Relaxed structures: NiCu2Al2

One point defect at a time was put into NiCu2Al2: Al vacancy (next to 6 Al and 6 Cu); Cu-on-Al antisite (next to 6 Al and 6 Cu); Al-on-Cu antisite (next to 3 Al, 6 Cu and 3 Ni). The perfect cell has 35 atoms. Its lattice was held, and the atoms relaxed.

A neutral Al vacancy (next to 6 Al and 6 Cu) in NiCu2Al2 (R3m), 35-atom cell, relaxed in r2SCAN:
{"group": "R3", "cell": {"a": 7.101, "c": 30.234}, "sites": [["Al", "3a", 0, 0, 0.4549], ["Al", "9b", 0.0471, 0.8101, 0.1199], ["Al", "9b", 0.0557, 0.8107, 0.9248], ["Al", "9b", 0.1436, 0.4216, 0.2586], ["Al", "9b", 0.1441, 0.4281, 0.4536], ["Cu", "3a", 0, 0, 0.659], ["Cu", "3a", 0, 0, 0.8562], ["Cu", "9b", 0.0418, 0.8024, 0.5236], ["Cu", "9b", 0.046, 0.8081, 0.3263], ["Cu", "9b", 0.135, 0.4279, 0.6586], ["Cu", "9b", 0.1401, 0.4278, 0.8557], ["Ni", "3a", 0, 0, 0.0576], ["Ni", "9b", 0.0505, 0.8123, 0.725], ["Ni", "9b", 0.1448, 0.4322, 0.0586]]}

A neutral Al vacancy (next to 6 Al and 6 Cu) in NiCu2Al2 (R3m), 35-atom cell, relaxed in PBEsol:
{"group": "R3", "cell": {"a": 7.099, "c": 30.11}, "sites": [["Al", "3a", 0, 0, 0.4548], ["Al", "9b", 0.0471, 0.81, 0.1198], ["Al", "9b", 0.0563, 0.8105, 0.9249], ["Al", "9b", 0.1434, 0.4207, 0.2587], ["Al", "9b", 0.144, 0.4283, 0.4537], ["Cu", "3a", 0, 0, 0.6589], ["Cu", "3a", 0, 0, 0.8564], ["Cu", "9b", 0.0422, 0.8028, 0.5236], ["Cu", "9b", 0.0456, 0.8089, 0.3263], ["Cu", "9b", 0.1355, 0.4277, 0.6587], ["Cu", "9b", 0.1409, 0.4288, 0.8557], ["Ni", "3a", 0, 0, 0.0574], ["Ni", "9b", 0.0501, 0.8121, 0.7248], ["Ni", "9b", 0.1445, 0.4321, 0.0585]]}

A neutral Cu-on-Al antisite (next to 6 Al and 6 Cu) in NiCu2Al2 (R3m), 35-atom cell, relaxed in r2SCAN:
{"group": "R3", "cell": {"a": 7.101, "c": 30.234}, "sites": [["Al", "3a", 0, 0, 0.4537], ["Al", "9b", 0.0473, 0.8095, 0.12], ["Al", "9b", 0.0517, 0.8078, 0.9251], ["Al", "9b", 0.141, 0.4227, 0.2585], ["Al", "9b", 0.1431, 0.4289, 0.4537], ["Cu", "3a", 0, 0, 0.2578], ["Cu", "3a", 0, 0, 0.6589], ["Cu", "3a", 0, 0, 0.8566], ["Cu", "9b", 0.0462, 0.8094, 0.3263], ["Cu", "9b", 0.047, 0.8086, 0.5232], ["Cu", "9b", 0.1412, 0.4279, 0.6589], ["Cu", "9b", 0.1427, 0.4294, 0.8557], ["Ni", "3a", 0, 0, 0.058], ["Ni", "9b", 0.0476, 0.8096, 0.725], ["Ni", "9b", 0.1419, 0.4287, 0.0586]]}

A neutral Cu-on-Al antisite (next to 6 Al and 6 Cu) in NiCu2Al2 (R3m), 35-atom cell, relaxed in PBEsol:
{"group": "R3", "cell": {"a": 7.099, "c": 30.11}, "sites": [["Al", "3a", 0, 0, 0.4537], ["Al", "9b", 0.0473, 0.8095, 0.12], ["Al", "9b", 0.052, 0.8077, 0.9252], ["Al", "9b", 0.1409, 0.4223, 0.2586], ["Al", "9b", 0.143, 0.429, 0.4538], ["Cu", "3a", 0, 0, 0.2579], ["Cu", "3a", 0, 0, 0.6589], ["Cu", "3a", 0, 0, 0.8567], ["Cu", "9b", 0.046, 0.8099, 0.3263], ["Cu", "9b", 0.0475, 0.8091, 0.5232], ["Cu", "9b", 0.1417, 0.4278, 0.659], ["Cu", "9b", 0.1433, 0.4299, 0.8558], ["Ni", "3a", 0, 0, 0.0578], ["Ni", "9b", 0.0472, 0.8094, 0.7248], ["Ni", "9b", 0.1417, 0.4285, 0.0584]]}

A neutral Al-on-Cu antisite (next to 3 Al, 6 Cu and 3 Ni) in NiCu2Al2 (R3m), 35-atom cell, relaxed in r2SCAN:
{"group": "R3", "cell": {"a": 7.101, "c": 30.234}, "sites": [["Al", "3a", 0, 0, 0.1152], ["Al", "3a", 0, 0, 0.3103], ["Al", "3a", 0, 0, 0.5232], ["Al", "9b", 0.0468, 0.8088, 0.7818], ["Al", "9b", 0.0505, 0.8121, 0.9782], ["Al", "9b", 0.1425, 0.428, 0.1144], ["Al", "9b", 0.1437, 0.4296, 0.3104], ["Cu", "3a", 0, 0, 0.7131], ["Cu", "9b", 0.0472, 0.8101, 0.1825], ["Cu", "9b", 0.0485, 0.8104, 0.3796], ["Cu", "9b", 0.1428, 0.4301, 0.5159], ["Cu", "9b", 0.1437, 0.4277, 0.7133], ["Ni", "3a", 0, 0, 0.9158], ["Ni", "9b", 0.0496, 0.8011, 0.5825], ["Ni", "9b", 0.1424, 0.4285, 0.9155]]}

A neutral Al-on-Cu antisite (next to 3 Al, 6 Cu and 3 Ni) in NiCu2Al2 (R3m), 35-atom cell, relaxed in PBEsol:
{"group": "R3", "cell": {"a": 7.099, "c": 30.11}, "sites": [["Al", "3a", 0, 0, 0.1151], ["Al", "3a", 0, 0, 0.3103], ["Al", "3a", 0, 0, 0.5235], ["Al", "9b", 0.0465, 0.8085, 0.7819], ["Al", "9b", 0.0508, 0.8124, 0.9783], ["Al", "9b", 0.1423, 0.4278, 0.1144], ["Al", "9b", 0.1438, 0.4298, 0.3104], ["Cu", "3a", 0, 0, 0.7131], ["Cu", "9b", 0.0467, 0.8104, 0.1826], ["Cu", "9b", 0.0487, 0.8106, 0.3796], ["Cu", "9b", 0.1428, 0.4306, 0.516], ["Cu", "9b", 0.1438, 0.4274, 0.7133], ["Ni", "3a", 0, 0, 0.9157], ["Ni", "9b", 0.0497, 0.8, 0.5824], ["Ni", "9b", 0.1421, 0.4284, 0.9153]]}
